Relaxed structures: Hg3ZnS2Te2

Biaxial strain was applied to Hg3ZnS2Te2 in the (0001) plane. Positive strain is tensile. Indices refer to the conventional cell of the ordered crystal (P3m1). The atoms and the rest of the lattice relaxed, so that the only stress is the imposed one.

Hg3ZnS2Te2 (P3m1), relaxed in r2SCAN (VASP):
{"group": "P3m1", "cell": {"a": 4.335, "c": 14.257}, "sites": [["Hg", "1a", 0, 0, 0.7655], ["Hg", "1c", "2/3", "1/3", 0.0008], ["Hg", "1c", "2/3", "1/3", 0.4817], ["S", "1a", 0, 0, 0.4243], ["S", "1a", 0, 0, 0.9429], ["Te", "1c", "2/3", "1/3", 0.1985], ["Te", "1c", "2/3", "1/3", 0.6794], ["Zn", "1a", 0, 0, 0.2609]]}

Hg3ZnS2Te2 (P3m1), relaxed in PBEsol (Quantum ESPRESSO):
{"group": "P3m1", "cell": {"a": 4.297, "c": 14.14}, "sites": [["Hg", "1a", 0, 0, 0.767], ["Hg", "1c", "2/3", "1/3", 0.4797], ["Hg", "1c", "2/3", "1/3", 0.9995], ["S", "1a", 0, 0, 0.4254], ["S", "1a", 0, 0, 0.944], ["Te", "1c", "2/3", "1/3", 0.1983], ["Te", "1c", "2/3", "1/3", 0.6789], ["Zn", "1a", 0, 0, 0.2612]]}

Hg3ZnS2Te2 (P3m1), relaxed in LDA (GPAW):
{"group": "P3m1", "cell": {"a": 4.239, "c": 13.96}, "sites": [["Hg", "1a", 0, 0, 0.7658], ["Hg", "1c", "2/3", "1/3", 0.0007], ["Hg", "1c", "2/3", "1/3", 0.4808], ["S", "1a", 0, 0, 0.4248], ["S", "1a", 0, 0, 0.9437], ["Te", "1c", "2/3", "1/3", 0.1988], ["Te", "1c", "2/3", "1/3", 0.6789], ["Zn", "1a", 0, 0, 0.2606]]}

Hg3ZnS2Te2 (P3m1), relaxed in OFR2 (VASP):
{"group": "P3m1", "cell": {"a": 4.303, "c": 14.174}, "sites": [["Hg", "1a", 0, 0, 0.7656], ["Hg", "1c", "2/3", "1/3", 0.0011], ["Hg", "1c", "2/3", "1/3", 0.4814], ["S", "1a", 0, 0, 0.4243], ["S", "1a", 0, 0, 0.9433], ["Te", "1c", "2/3", "1/3", 0.1987], ["Te", "1c", "2/3", "1/3", 0.679], ["Zn", "1a", 0, 0, 0.2607]]}

Hg3ZnS2Te2 (P3m1), relaxed in vdW-DF2 (SIESTA):
{"group": "P3m1", "cell": {"a": 4.52, "c": 14.817}, "sites": [["Hg", "1a", 0, 0, 0.7646], ["Hg", "1c", "2/3", "1/3", 0.4809], ["Hg", "1c", "2/3", "1/3", 0.9992], ["S", "1a", 0, 0, 0.4263], ["S", "1a", 0, 0, 0.9429], ["Te", "1c", "2/3", "1/3", 0.1978], ["Te", "1c", "2/3", "1/3", 0.6796], ["Zn", "1a", 0, 0, 0.2626]]}

Hg3ZnS2Te2 (P3m1), -2.4% biaxial strain in the (0001) plane, relaxed in r2SCAN (VASP):
{"group": "P3m1", "cell": {"a": 4.231, "c": 14.515}, "sites": [["Hg", "1a", 0, 0, 0.7682], ["Hg", "1c", "2/3", "1/3", 0.0037], ["Hg", "1c", "2/3", "1/3", 0.4838], ["S", "1a", 0, 0, 0.4218], ["S", "1a", 0, 0, 0.941], ["Te", "1c", "2/3", "1/3", 0.1966], ["Te", "1c", "2/3", "1/3", 0.6767], ["Zn", "1a", 0, 0, 0.2622]]}

Hg3ZnS2Te2 (P3m1), -2.4% biaxial strain in the (0001) plane, relaxed in PBEsol (Quantum ESPRESSO):
{"group": "P3m1", "cell": {"a": 4.194, "c": 14.407}, "sites": [["Hg", "1a", 0, 0, 0.7698], ["Hg", "1c", "2/3", "1/3", 0.0023], ["Hg", "1c", "2/3", "1/3", 0.4821], ["S", "1a", 0, 0, 0.4228], ["S", "1a", 0, 0, 0.9419], ["Te", "1c", "2/3", "1/3", 0.1963], ["Te", "1c", "2/3", "1/3", 0.6764], ["Zn", "1a", 0, 0, 0.2625]]}

Hg3ZnS2Te2 (P3m1), -2.4% biaxial strain in the (0001) plane, relaxed in LDA (GPAW):
{"group": "P3m1", "cell": {"a": 4.137, "c": 14.229}, "sites": [["Hg", "1a", 0, 0, 0.7688], ["Hg", "1c", "2/3", "1/3", 0.0037], ["Hg", "1c", "2/3", "1/3", 0.4831], ["S", "1a", 0, 0, 0.422], ["S", "1a", 0, 0, 0.9416], ["Te", "1c", "2/3", "1/3", 0.1967], ["Te", "1c", "2/3", "1/3", 0.6763], ["Zn", "1a", 0, 0, 0.2618]]}

Hg3ZnS2Te2 (P3m1), -2.4% biaxial strain in the (0001) plane, relaxed in OFR2 (VASP):
{"group": "P3m1", "cell": {"a": 4.2, "c": 14.44}, "sites": [["Hg", "1a", 0, 0, 0.7684], ["Hg", "1c", "2/3", "1/3", 0.0041], ["Hg", "1c", "2/3", "1/3", 0.4837], ["S", "1a", 0, 0, 0.4217], ["S", "1a", 0, 0, 0.9414], ["Te", "1c", "2/3", "1/3", 0.1967], ["Te", "1c", "2/3", "1/3", 0.6764], ["Zn", "1a", 0, 0, 0.2618]]}

Hg3ZnS2Te2 (P3m1), -2.4% biaxial strain in the (0001) plane, relaxed in vdW-DF2 (SIESTA):
{"group": "P3m1", "cell": {"a": 4.412, "c": 15.1}, "sites": [["Hg", "1a", 0, 0, 0.7674], ["Hg", "1c", "2/3", "1/3", 0.002], ["Hg", "1c", "2/3", "1/3", 0.4829], ["S", "1a", 0, 0, 0.4236], ["S", "1a", 0, 0, 0.9412], ["Te", "1c", "2/3", "1/3", 0.1961], ["Te", "1c", "2/3", "1/3", 0.6772], ["Zn", "1a", 0, 0, 0.2636]]}

Hg3ZnS2Te2 (P3m1), -1.2% biaxial strain in the (0001) plane, relaxed in r2SCAN (VASP):
{"group": "P3m1", "cell": {"a": 4.283, "c": 14.384}, "sites": [["Hg", "1a", 0, 0, 0.7669], ["Hg", "1c", "2/3", "1/3", 0.0022], ["Hg", "1c", "2/3", "1/3", 0.4827], ["S", "1a", 0, 0, 0.423], ["S", "1a", 0, 0, 0.9421], ["Te", "1c", "2/3", "1/3", 0.1975], ["Te", "1c", "2/3", "1/3", 0.6781], ["Zn", "1a", 0, 0, 0.2614]]}

Hg3ZnS2Te2 (P3m1), -1.2% biaxial strain in the (0001) plane, relaxed in PBEsol (Quantum ESPRESSO):
{"group": "P3m1", "cell": {"a": 4.245, "c": 14.271}, "sites": [["Hg", "1a", 0, 0, 0.7684], ["Hg", "1c", "2/3", "1/3", 0.0008], ["Hg", "1c", "2/3", "1/3", 0.4808], ["S", "1a", 0, 0, 0.4241], ["S", "1a", 0, 0, 0.943], ["Te", "1c", "2/3", "1/3", 0.1973], ["Te", "1c", "2/3", "1/3", 0.6776], ["Zn", "1a", 0, 0, 0.2618]]}

Hg3ZnS2Te2 (P3m1), -1.2% biaxial strain in the (0001) plane, relaxed in LDA (GPAW):
{"group": "P3m1", "cell": {"a": 4.188, "c": 14.093}, "sites": [["Hg", "1a", 0, 0, 0.7673], ["Hg", "1c", "2/3", "1/3", 0.0021], ["Hg", "1c", "2/3", "1/3", 0.4819], ["S", "1a", 0, 0, 0.4234], ["S", "1a", 0, 0, 0.9427], ["Te", "1c", "2/3", "1/3", 0.1978], ["Te", "1c", "2/3", "1/3", 0.6776], ["Zn", "1a", 0, 0, 0.2612]]}

Hg3ZnS2Te2 (P3m1), -1.2% biaxial strain in the (0001) plane, relaxed in OFR2 (VASP):
{"group": "P3m1", "cell": {"a": 4.252, "c": 14.304}, "sites": [["Hg", "1a", 0, 0, 0.7668], ["Hg", "1c", "2/3", "1/3", 0.0024], ["Hg", "1c", "2/3", "1/3", 0.4824], ["S", "1a", 0, 0, 0.4232], ["S", "1a", 0, 0, 0.9422], ["Te", "1c", "2/3", "1/3", 0.1977], ["Te", "1c", "2/3", "1/3", 0.6776], ["Zn", "1a", 0, 0, 0.2616]]}

Hg3ZnS2Te2 (P3m1), -1.2% biaxial strain in the (0001) plane, relaxed in vdW-DF2 (SIESTA):
{"group": "P3m1", "cell": {"a": 4.466, "c": 14.954}, "sites": [["Hg", "1a", 0, 0, 0.7661], ["Hg", "1c", "2/3", "1/3", 0.0006], ["Hg", "1c", "2/3", "1/3", 0.4818], ["S", "1a", 0, 0, 0.4249], ["S", "1a", 0, 0, 0.9421], ["Te", "1c", "2/3", "1/3", 0.1969], ["Te", "1c", "2/3", "1/3", 0.6785], ["Zn", "1a", 0, 0, 0.263]]}

Hg3ZnS2Te2 (P3m1), +1.2% biaxial strain in the (0001) plane, relaxed in r2SCAN (VASP):
{"group": "P3m1", "cell": {"a": 4.387, "c": 14.136}, "sites": [["Hg", "1a", 0, 0, 0.764], ["Hg", "1c", "2/3", "1/3", 0.4808], ["Hg", "1c", "2/3", "1/3", 0.9996], ["S", "1a", 0, 0, 0.4255], ["S", "1a", 0, 0, 0.9436], ["Te", "1c", "2/3", "1/3", 0.1993], ["Te", "1c", "2/3", "1/3", 0.6806], ["Zn", "1a", 0, 0, 0.2605]]}

Hg3ZnS2Te2 (P3m1), +1.2% biaxial strain in the (0001) plane, relaxed in PBEsol (Quantum ESPRESSO):
{"group": "P3m1", "cell": {"a": 4.349, "c": 14.01}, "sites": [["Hg", "1a", 0, 0, 0.7655], ["Hg", "1c", "2/3", "1/3", 0.4787], ["Hg", "1c", "2/3", "1/3", 0.9982], ["S", "1a", 0, 0, 0.4266], ["S", "1a", 0, 0, 0.9449], ["Te", "1c", "2/3", "1/3", 0.1994], ["Te", "1c", "2/3", "1/3", 0.6802], ["Zn", "1a", 0, 0, 0.2607]]}

Hg3ZnS2Te2 (P3m1), +1.2% biaxial strain in the (0001) plane, relaxed in LDA (GPAW):
{"group": "P3m1", "cell": {"a": 4.29, "c": 13.83}, "sites": [["Hg", "1a", 0, 0, 0.7642], ["Hg", "1c", "2/3", "1/3", 0.4798], ["Hg", "1c", "2/3", "1/3", 0.9993], ["S", "1a", 0, 0, 0.4261], ["S", "1a", 0, 0, 0.9445], ["Te", "1c", "2/3", "1/3", 0.1998], ["Te", "1c", "2/3", "1/3", 0.6803], ["Zn", "1a", 0, 0, 0.2601]]}

Hg3ZnS2Te2 (P3m1), +1.2% biaxial strain in the (0001) plane, relaxed in OFR2 (VASP):
{"group": "P3m1", "cell": {"a": 4.355, "c": 14.044}, "sites": [["Hg", "1a", 0, 0, 0.764], ["Hg", "1c", "2/3", "1/3", 0.4803], ["Hg", "1c", "2/3", "1/3", 0.9996], ["S", "1a", 0, 0, 0.4257], ["S", "1a", 0, 0, 0.9442], ["Te", "1c", "2/3", "1/3", 0.1996], ["Te", "1c", "2/3", "1/3", 0.6803], ["Zn", "1a", 0, 0, 0.2602]]}

Hg3ZnS2Te2 (P3m1), +1.2% biaxial strain in the (0001) plane, relaxed in vdW-DF2 (SIESTA):
{"group": "P3m1", "cell": {"a": 4.575, "c": 14.682}, "sites": [["Hg", "1a", 0, 0, 0.7633], ["Hg", "1c", "2/3", "1/3", 0.4799], ["Hg", "1c", "2/3", "1/3", 0.9979], ["S", "1a", 0, 0, 0.4276], ["S", "1a", 0, 0, 0.9436], ["Te", "1c", "2/3", "1/3", 0.1987], ["Te", "1c", "2/3", "1/3", 0.6808], ["Zn", "1a", 0, 0, 0.2622]]}

Hg3ZnS2Te2 (P3m1), +2.4% biaxial strain in the (0001) plane, relaxed in r2SCAN (VASP):
{"group": "P3m1", "cell": {"a": 4.439, "c": 14.016}, "sites": [["Hg", "1a", 0, 0, 0.7626], ["Hg", "1c", "2/3", "1/3", 0.4799], ["Hg", "1c", "2/3", "1/3", 0.9984], ["S", "1a", 0, 0, 0.4267], ["S", "1a", 0, 0, 0.9442], ["Te", "1c", "2/3", "1/3", 0.2002], ["Te", "1c", "2/3", "1/3", 0.6818], ["Zn", "1a", 0, 0, 0.2602]]}

Hg3ZnS2Te2 (P3m1), +2.4% biaxial strain in the (0001) plane, relaxed in PBEsol (Quantum ESPRESSO):
{"group": "P3m1", "cell": {"a": 4.4, "c": 13.885}, "sites": [["Hg", "1a", 0, 0, 0.7637], ["Hg", "1c", "2/3", "1/3", 0.478], ["Hg", "1c", "2/3", "1/3", 0.9972], ["S", "1a", 0, 0, 0.4277], ["S", "1a", 0, 0, 0.9453], ["Te", "1c", "2/3", "1/3", 0.2004], ["Te", "1c", "2/3", "1/3", 0.6814], ["Zn", "1a", 0, 0, 0.2603]]}

Hg3ZnS2Te2 (P3m1), +2.4% biaxial strain in the (0001) plane, relaxed in LDA (GPAW):
{"group": "P3m1", "cell": {"a": 4.341, "c": 13.704}, "sites": [["Hg", "1a", 0, 0, 0.7625], ["Hg", "1c", "2/3", "1/3", 0.4788], ["Hg", "1c", "2/3", "1/3", 0.9981], ["S", "1a", 0, 0, 0.4273], ["S", "1a", 0, 0, 0.9453], ["Te", "1c", "2/3", "1/3", 0.2009], ["Te", "1c", "2/3", "1/3", 0.6815], ["Zn", "1a", 0, 0, 0.2596]]}

Hg3ZnS2Te2 (P3m1), +2.4% biaxial strain in the (0001) plane, relaxed in OFR2 (VASP):
{"group": "P3m1", "cell": {"a": 4.407, "c": 13.921}, "sites": [["Hg", "1a", 0, 0, 0.7624], ["Hg", "1c", "2/3", "1/3", 0.4794], ["Hg", "1c", "2/3", "1/3", 0.9983], ["S", "1a", 0, 0, 0.4271], ["S", "1a", 0, 0, 0.9448], ["Te", "1c", "2/3", "1/3", 0.2006], ["Te", "1c", "2/3", "1/3", 0.6814], ["Zn", "1a", 0, 0, 0.2601]]}

Hg3ZnS2Te2 (P3m1), +2.4% biaxial strain in the (0001) plane, relaxed in vdW-DF2 (SIESTA):
{"group": "P3m1", "cell": {"a": 4.629, "c": 14.551}, "sites": [["Hg", "1a", 0, 0, 0.7619], ["Hg", "1c", "2/3", "1/3", 0.479], ["Hg", "1c", "2/3", "1/3", 0.9967], ["S", "1a", 0, 0, 0.4288], ["S", "1a", 0, 0, 0.9443], ["Te", "1c", "2/3", "1/3", 0.1995], ["Te", "1c", "2/3", "1/3", 0.6819], ["Zn", "1a", 0, 0, 0.2619]]}

Hg3ZnS2Te2 (P3m1), +2.4% biaxial strain in the (0001) plane, other dimensions held, relaxed in r2SCAN (VASP):
{"group": "P3m1", "cell": {"a": 4.439, "c": 14.257}, "sites": [["Hg", "1a", 0, 0, 0.7635], ["Hg", "1c", "2/3", "1/3", 0.4811], ["Hg", "1c", "2/3", "1/3", 0.9997], ["S", "1a", 0, 0, 0.4253], ["S", "1a", 0, 0, 0.943], ["Te", "1c", "2/3", "1/3", 0.1994], ["Te", "1c", "2/3", "1/3", 0.6811], ["Zn", "1a", 0, 0, 0.2608]]}

Hg3ZnS2Te2 (P3m1), +2.4% biaxial strain in the (0001) plane, other dimensions held, relaxed in PBEsol (Quantum ESPRESSO):
{"group": "P3m1", "cell": {"a": 4.4, "c": 14.139}, "sites": [["Hg", "1a", 0, 0, 0.7644], ["Hg", "1c", "2/3", "1/3", 0.4796], ["Hg", "1c", "2/3", "1/3", 0.9986], ["S", "1a", 0, 0, 0.4263], ["S", "1a", 0, 0, 0.9437], ["Te", "1c", "2/3", "1/3", 0.1995], ["Te", "1c", "2/3", "1/3", 0.6808], ["Zn", "1a", 0, 0, 0.261]]}

Hg3ZnS2Te2 (P3m1), +2.4% biaxial strain in the (0001) plane, other dimensions held, relaxed in LDA (GPAW):
{"group": "P3m1", "cell": {"a": 4.341, "c": 13.96}, "sites": [["Hg", "1a", 0, 0, 0.7633], ["Hg", "1c", "2/3", "1/3", 0.4804], ["Hg", "1c", "2/3", "1/3", 0.9994], ["S", "1a", 0, 0, 0.426], ["S", "1a", 0, 0, 0.9437], ["Te", "1c", "2/3", "1/3", 0.1999], ["Te", "1c", "2/3", "1/3", 0.6809], ["Zn", "1a", 0, 0, 0.2605]]}

Hg3ZnS2Te2 (P3m1), +2.4% biaxial strain in the (0001) plane, other dimensions held, relaxed in OFR2 (VASP):
{"group": "P3m1", "cell": {"a": 4.407, "c": 14.169}, "sites": [["Hg", "1a", 0, 0, 0.7634], ["Hg", "1c", "2/3", "1/3", 0.4807], ["Hg", "1c", "2/3", "1/3", 0.9997], ["S", "1a", 0, 0, 0.4256], ["S", "1a", 0, 0, 0.9435], ["Te", "1c", "2/3", "1/3", 0.1998], ["Te", "1c", "2/3", "1/3", 0.6808], ["Zn", "1a", 0, 0, 0.2605]]}

Hg3ZnS2Te2 (P3m1), +2.4% biaxial strain in the (0001) plane, other dimensions held, relaxed in vdW-DF2 (SIESTA):
{"group": "P3m1", "cell": {"a": 4.629, "c": 14.815}, "sites": [["Hg", "1a", 0, 0, 0.7628], ["Hg", "1c", "2/3", "1/3", 0.4801], ["Hg", "1c", "2/3", "1/3", 0.9978], ["S", "1a", 0, 0, 0.4276], ["S", "1a", 0, 0, 0.943], ["Te", "1c", "2/3", "1/3", 0.1987], ["Te", "1c", "2/3", "1/3", 0.6813], ["Zn", "1a", 0, 0, 0.2627]]}
